Relaxed structures: TiPt4

Films of TiPt4 were cut with (001) or (100) faces. Each has the bulk's composition, and bare surfaces. Indices refer to the conventional cell of the ordered crystal (Imma). The in-plane lattice was held at the bulk's, and all atoms relaxed.

TiPt4 (Imma), relaxed in PBEsol:
{"group": "Imma", "cell": {"a": 3.961, "b": 5.451, "c": 14.047}, "sites": [["Pt", "4a", 0, 0, 0], ["Pt", "4e", 0, 0.25, 0.5932], ["Pt", "8h", 0, 0.0017, 0.811], ["Ti", "4e", 0, 0.25, 0.3932]]}

The (001) surface of TiPt4 (Imma), 14.0 Å film, relaxed in r2SCAN:
20
Lattice="5.4873 0 0 0 3.9563 0 0 0 25.3333" pbc="T T F"
Pt 0.046 1.978 6.437
Pt 2.698 1.978 6.437
Ti 1.372 0 7.588
Pt 4.116 0 7.805
Pt 2.755 1.978 9.112
Pt 5.476 1.978 9.112
Pt 1.372 0 10.427
Ti 4.116 0 10.667
Pt 0.008 1.978 11.776
Pt 2.736 1.978 11.776
Pt 0.008 0 13.557
Pt 2.736 0 13.557
Ti 4.116 1.978 14.666
Pt 1.372 1.978 14.906
Pt 2.755 0 16.221
Pt 5.476 0 16.221
Pt 4.116 1.978 17.528
Ti 1.372 1.978 17.746
Pt 0.046 0 18.896
Pt 2.698 0 18.896

The (001) surface of TiPt4 (Imma), 14.0 Å film, relaxed in PBEsol:
20
Lattice="5.4513 0 0 0 3.9605 0 0 0 25.3333" pbc="T T F"
Pt 0.04 1.98 6.507
Pt 2.685 1.98 6.507
Ti 1.363 0 7.652
Pt 4.089 0 7.858
Pt 2.735 1.98 9.159
Pt 5.442 1.98 9.159
Pt 1.363 0 10.475
Ti 4.089 0 10.689
Pt 0.009 1.98 11.801
Pt 2.717 1.98 11.801
Pt 0.009 0 13.532
Pt 2.717 0 13.532
Ti 4.089 1.98 14.644
Pt 1.363 1.98 14.858
Pt 2.735 0 16.174
Pt 5.442 0 16.174
Pt 4.089 1.98 17.475
Ti 1.363 1.98 17.681
Pt 0.04 0 18.826
Pt 2.685 0 18.826

The (100) surface of TiPt4 (Imma), 7.9 Å film, relaxed in r2SCAN:
40
Lattice="14.2304 0 0 0 5.4873 0 0 0 18.9411" pbc="T T F"
Pt 4.126 0.031 6.229
Pt 4.126 2.713 6.229
Pt 10.104 2.775 6.229
Pt 10.104 5.456 6.229
Ti 1.837 1.372 6.563
Ti 12.393 4.116 6.563
Pt 7.115 0 6.811
Pt 13.6 1.372 6.813
Pt 7.115 2.744 6.811
Pt 0.631 4.116 6.813
Ti 5.26 1.372 8.181
Pt 8.932 1.372 8.239
Pt 5.298 4.116 8.239
Ti 8.97 4.116 8.181
Pt 11.593 0.031 8.455
Pt 11.593 2.713 8.455
Pt 2.637 2.774 8.455
Pt 2.637 5.457 8.455
Pt 0 0 9.125
Pt 0 2.744 9.125
Pt 7.115 0 9.816
Pt 7.115 2.744 9.816
Pt 9.752 0.031 10.486
Pt 9.752 2.713 10.486
Pt 4.478 2.774 10.486
Pt 4.478 5.457 10.486
Pt 12.413 1.372 10.702
Pt 1.817 4.116 10.702
Ti 1.855 1.372 10.76
Ti 12.375 4.116 10.76
Pt 0 0 12.13
Pt 7.746 1.372 12.128
Pt 0 2.744 12.13
Pt 6.485 4.116 12.128
Ti 5.278 1.372 12.378
Ti 8.952 4.116 12.378
Pt 2.989 0.031 12.712
Pt 2.989 2.713 12.712
Pt 11.242 2.775 12.712
Pt 11.242 5.456 12.712

The (100) surface of TiPt4 (Imma), 7.9 Å film, relaxed in PBEsol:
40
Lattice="14.0471 0 0 0 5.4513 0 0 0 18.9411" pbc="T T F"
Pt 4.205 0.018 6.305
Pt 4.205 2.708 6.305
Pt 9.842 2.744 6.305
Pt 9.842 5.433 6.305
Pt 12.935 1.363 6.615
Pt 1.112 4.089 6.615
Ti 1.428 1.363 6.725
Ti 12.619 4.089 6.725
Pt 7.024 0 6.859
Pt 7.024 2.726 6.859
Ti 5.222 1.363 8.275
Ti 8.825 4.089 8.275
Pt 11.348 0.021 8.427
Pt 8.697 1.363 8.406
Pt 2.699 2.747 8.427
Pt 11.348 2.704 8.427
Pt 5.35 4.089 8.406
Pt 2.699 5.43 8.427
Pt 0 0 8.76
Pt 0 2.726 8.76
Pt 7.024 0 10.181
Pt 7.024 2.726 10.181
Pt 9.723 0.021 10.514
Pt 12.374 1.363 10.536
Pt 4.324 2.747 10.514
Pt 9.723 2.704 10.514
Pt 1.673 4.089 10.536
Pt 4.324 5.43 10.514
Ti 1.801 1.363 10.666
Ti 12.246 4.089 10.666
Pt 0 0 12.082
Pt 0 2.726 12.082
Ti 5.596 1.363 12.216
Ti 8.452 4.089 12.216
Pt 8.136 1.363 12.326
Pt 5.911 4.089 12.326
Pt 2.819 0.018 12.636
Pt 2.819 2.708 12.636
Pt 11.228 2.744 12.636
Pt 11.228 5.433 12.636
